Relaxed structures: TlYS2

Films of TlYS2 with (11-20) faces were cut to different thicknesses. Each has the bulk's composition, and bare surfaces. The in-plane lattice was held at the bulk's, and all atoms relaxed.

TlYS2 (R-3m), relaxed in vdW-DF-C09 (SIESTA):
{"group": "R-3m", "cell": {"a": 3.968, "c": 22.238}, "sites": [["S", "6c", 0, 0, 0.2663], ["Tl", "3b", 0, 0, 0.5], ["Y", "3a", 0, 0, 0]]}

The (11-20) surface of TlYS2 (R-3m), 4.0 Å film, relaxed in r2SCAN (VASP):
8
Lattice="7.8492 0.0066 0 -2.0627 6.6472 0 0 0 14.9805" pbc="T T F"
Tl 3.925 0.003 6.496
S 1.095 1.907 6.479
S 4.692 4.747 6.479
Y -1.031 3.324 7.131
Y 0 0 7.85
S 5.723 1.423 8.502
Tl 2.893 3.327 8.485
S 0.064 5.231 8.502

The (11-20) surface of TlYS2 (R-3m), 4.0 Å film, relaxed in PBEsol (VASP):
8
Lattice="7.7186 0.0004 0 -2.0335 6.5532 0 0 0 14.9805" pbc="T T F"
Tl 3.859 0 6.53
S 1.098 1.835 6.489
S 4.587 4.719 6.489
Y -1.017 3.277 7.069
Y 0 0 7.912
S 5.604 1.442 8.491
Tl 2.843 3.277 8.451
S 0.081 5.111 8.491

The (11-20) surface of TlYS2 (R-3m), 4.0 Å film, relaxed in vdW-DF-C09 (SIESTA):
8
Lattice="7.7586 0.0089 0 -2.0368 6.5639 0 0 0 14.9805" pbc="T T F"
Tl 3.879 0.004 6.48
S 1.097 1.837 6.468
S 4.625 4.736 6.468
Y -1.018 3.282 7.068
Y 0 0 7.912
S 5.643 1.454 8.512
Tl 2.861 3.286 8.501
S 0.079 5.119 8.512

The (11-20) surface of TlYS2 (R-3m), 5.9 Å film, relaxed in r2SCAN (VASP):
12
Lattice="7.8492 0.0066 0 -2.0627 6.6472 0 0 0 16.9609" pbc="T T F"
Tl 3.925 0.003 6.377
S 0.954 1.675 6.477
S 4.832 4.978 6.477
Y -1.031 3.324 6.708
Y 0 0 8.48
S 5.633 1.695 8.48
Tl 2.893 3.327 8.48
S 0.153 4.958 8.48
Y -1.031 3.324 10.252
S 0.954 1.675 10.484
S 4.832 4.978 10.484
Tl 3.925 0.003 10.584

The (11-20) surface of TlYS2 (R-3m), 5.9 Å film, relaxed in PBEsol (VASP):
12
Lattice="7.7186 0.0004 0 -2.0335 6.5532 0 0 0 16.9609" pbc="T T F"
Tl 3.859 0 6.429
S 0.966 1.644 6.501
S 4.72 4.91 6.501
Y -1.017 3.277 6.719
Y 0 0 8.48
S 5.524 1.677 8.48
Tl 2.843 3.277 8.48
S 0.162 4.877 8.48
Y -1.017 3.277 10.242
Tl 3.859 0 10.532
S 0.966 1.644 10.46
S 4.72 4.91 10.46

The (11-20) surface of TlYS2 (R-3m), 5.9 Å film, relaxed in vdW-DF-C09 (SIESTA):
12
Lattice="7.7586 0.0089 0 -2.0368 6.5639 0 0 0 16.9609" pbc="T T F"
Tl 3.879 0.004 6.386
S 0.968 1.643 6.487
S 4.754 4.93 6.487
Y -1.018 3.282 6.71
Y 0 0 8.48
S 5.561 1.684 8.48
Tl 2.861 3.286 8.48
S 0.161 4.889 8.48
Y -1.018 3.282 10.251
S 0.968 1.643 10.474
S 4.754 4.93 10.474
Tl 3.879 0.004 10.574

The (11-20) surface of TlYS2 (R-3m), 7.9 Å film, relaxed in r2SCAN (VASP):
16
Lattice="7.8492 0.0066 0 -2.0627 6.6472 0 0 0 18.9414" pbc="T T F"
S 1.004 1.697 6.435
S 4.783 4.956 6.435
Tl 3.925 0.003 6.551
Y -1.031 3.324 6.801
Y 0 0 8.235
Tl 2.893 3.327 8.229
S 5.709 1.724 8.502
S 0.077 4.93 8.502
S 1.108 1.606 10.44
S 4.678 5.048 10.44
Tl 3.925 0.003 10.712
Y -1.031 3.324 10.707
Y 0 0 12.14
Tl 2.893 3.327 12.39
S 5.814 1.633 12.507
S -0.028 5.021 12.507

The (11-20) surface of TlYS2 (R-3m), 7.9 Å film, relaxed in PBEsol (VASP):
16
Lattice="7.7186 0.0004 0 -2.0335 6.5532 0 0 0 18.9414" pbc="T T F"
S 1.014 1.667 6.48
S 4.671 4.887 6.48
Tl 3.859 0 6.617
Y -1.017 3.277 6.82
Y 0 0 8.269
Tl 2.843 3.277 8.252
S 5.594 1.705 8.518
S 0.091 4.848 8.518
S 1.108 1.572 10.423
S 4.577 4.982 10.423
Tl 3.859 0 10.69
Y -1.017 3.277 10.672
Y 0 0 12.122
Tl 2.843 3.277 12.325
S 5.688 1.61 12.461
S -0.003 4.944 12.461

The (11-20) surface of TlYS2 (R-3m), 7.9 Å film, relaxed in vdW-DF-C09 (SIESTA):
16
Lattice="7.7586 0.0089 0 -2.0368 6.5639 0 0 0 18.9414" pbc="T T F"
S 1.011 1.664 6.459
S 4.711 4.909 6.459
Tl 3.879 0.004 6.563
Y -1.018 3.282 6.813
Y 0 0 8.266
Tl 2.861 3.286 8.277
S 5.63 1.716 8.528
S 0.092 4.857 8.528
S 1.11 1.575 10.413
S 4.612 4.998 10.413
Tl 3.879 0.004 10.665
Y -1.018 3.282 10.675
Y 0 0 12.129
Tl 2.861 3.286 12.379
S 5.73 1.627 12.482
S -0.008 4.946 12.482
